Relaxed structures: ScTiSnN

In ScTiSnN, every Ti atom was replaced by Mn or Zr. Each began in the structure of ScTiSnN, and the atoms and the lattice relaxed within its symmetry.

ScTiSnN (P-6m2), relaxed in PBEsol (VASP):
{"group": "P-6m2", "cell": {"a": 3.176, "c": 13.918}, "sites": [["N", "2i", "2/3", "1/3", 0.2394], ["Sc", "2g", 0, 0, 0.3249], ["Sn", "1a", 0, 0, 0], ["Sn", "1d", "1/3", "2/3", 0.5], ["Ti", "2h", "1/3", "2/3", 0.1624]]}

ScMnSnN (P-6m2), spin-polarized, relaxed in PBEsol (VASP):
{"group": "P-6m2", "cell": {"a": 3.204, "c": 13.258}, "sites": [["Mn", "2h", "1/3", "2/3", 0.1521], ["N", "2i", "2/3", "1/3", 0.2329], ["Sc", "2g", 0, 0, 0.3127], ["Sn", "1a", 0, 0, 0], ["Sn", "1d", "1/3", "2/3", 0.5]]}

ScZrSnN (P-6m2), relaxed in PBEsol (VASP):
{"group": "P-6m2", "cell": {"a": 3.257, "c": 14.501}, "sites": [["N", "2i", "2/3", "1/3", 0.2551], ["Sc", "2g", 0, 0, 0.3334], ["Sn", "1a", 0, 0, 0], ["Sn", "1d", "1/3", "2/3", 0.5], ["Zr", "2h", "1/3", "2/3", 0.1652]]}

ScZrSnN (P-6m2), held on the lattice of ScTiSnN, relaxed in r2SCAN (VASP):
{"group": "P-6m2", "cell": {"a": 3.209, "c": 13.996}, "sites": [["N", "2i", "2/3", "1/3", 0.2571], ["Sc", "2g", 0, 0, 0.3371], ["Sn", "1a", 0, 0, 0], ["Sn", "1d", "1/3", "2/3", 0.5], ["Zr", "2h", "1/3", "2/3", 0.1642]]}

ScZrSnN (P-6m2), held on the lattice of ScTiSnN, relaxed in PBEsol (VASP):
{"group": "P-6m2", "cell": {"a": 3.176, "c": 13.918}, "sites": [["N", "2i", "2/3", "1/3", 0.2567], ["Sc", "2g", 0, 0, 0.3369], ["Sn", "1a", 0, 0, 0], ["Sn", "1d", "1/3", "2/3", 0.5], ["Zr", "2h", "1/3", "2/3", 0.1646]]}
